Relaxed structures: Al2O3

One point defect at a time was put into Al2O3: O vacancy (site 2 of 3); Al vacancy (6-fold site); Al interstitial. The perfect cell has 35 atoms. Its lattice was held, and the atoms relaxed.

A neutral O vacancy (site 2 of 3) in Al2O3 (R3m), 35-atom cell, relaxed in PBE (Quantum ESPRESSO):
{"group": "R3", "cell": {"a": 8.044, "c": 17.526}, "sites": [["Al", "3a", 0, 0, 0.3772], ["Al", "3a", 0, 0, 0.9173], ["Al", "9b", 0.0502, 0.8024, 0.0484], ["Al", "9b", 0.0528, 0.8096, 0.5439], ["Al", "9b", 0.1436, 0.425, 0.8777], ["Al", "9b", 0.1445, 0.434, 0.3768], ["O", "3a", 0, 0, 0.5444], ["O", "3a", 0, 0, 0.7516], ["O", "9b", 0.0493, 0.8007, 0.6532], ["O", "9b", 0.0511, 0.812, 0.207], ["O", "9b", 0.0522, 0.8136, 0.4316], ["O", "9b", 0.1441, 0.4303, 0.9888], ["O", "9b", 0.1449, 0.4306, 0.7627], ["O", "9b", 0.1514, 0.443, 0.543]]}

A neutral Al vacancy (6-fold site) in Al2O3 (R3m), 35-atom cell, spin-polarized, relaxed in PBE (Quantum ESPRESSO):
{"group": "R3", "cell": {"a": 8.044, "c": 17.526}, "sites": [["Al", "3a", 0, 0, 0.5935], ["Al", "9b", 0.0427, 0.8064, 0.7602], ["Al", "9b", 0.046, 0.8089, 0.2569], ["Al", "9b", 0.145, 0.4291, 0.59], ["Al", "9b", 0.1462, 0.4302, 0.0923], ["O", "3a", 0, 0, 0.2494], ["O", "3a", 0, 0, 0.4804], ["O", "3a", 0, 0, 0.7043], ["O", "9b", 0.0493, 0.8125, 0.9296], ["O", "9b", 0.0506, 0.8165, 0.3683], ["O", "9b", 0.0546, 0.781, 0.1481], ["O", "9b", 0.116, 0.3918, 0.701], ["O", "9b", 0.1424, 0.4291, 0.2584], ["O", "9b", 0.1441, 0.4313, 0.4814]]}

A neutral Al interstitial in Al2O3 (R3m), 35-atom cell, spin-polarized, relaxed in PBE (Quantum ESPRESSO):
36
Lattice="-1.5202 4.3884 -5.8422 -4.5606 0.8777 5.8422 3.0404 3.5107 5.8422" pbc="T T T"
O -1.331 4.302 -2.357
Al -1.503 2.529 -1.76
O -2.85 5.436 -0.558
O -2.628 3.227 -0.462
Al -4.186 4.264 -0.539
O 0.054 5.494 -0.459
Al -1.385 4.5 -0.225
Al 0.003 1.654 -0.073
O 1.279 4.14 1.384
O -4.306 4.441 1.404
O 0.272 7.011 1.487
O -1.462 4.428 1.593
O -2.968 7.012 1.61
O 0.105 1.648 1.707
O -2.959 1.661 1.733
Al -2.937 3.516 2.508
Al -4.437 6.068 2.523
Al -1.377 6.093 2.494
Al -1.331 0.771 2.626
Al 0.056 3.501 2.577
O -4.756 2.642 3.015
O -1.435 2.679 3.396
O -3.012 5.198 3.449
O -1.31 7.729 3.423
O 1.605 2.711 3.457
O 0 5.195 3.481
Al 1.669 2.869 5.332
O -3.05 3.319 5.268
Al -3.314 5.063 5.291
Al -1.479 2.689 5.372
O 0.012 3.501 5.489
O -1.825 6.037 5.678
Al -0.15 5.185 5.808
Al -2.709 6.757 7.308
Al -1.419 4.247 8.469
O -1.183 4.321 11.123
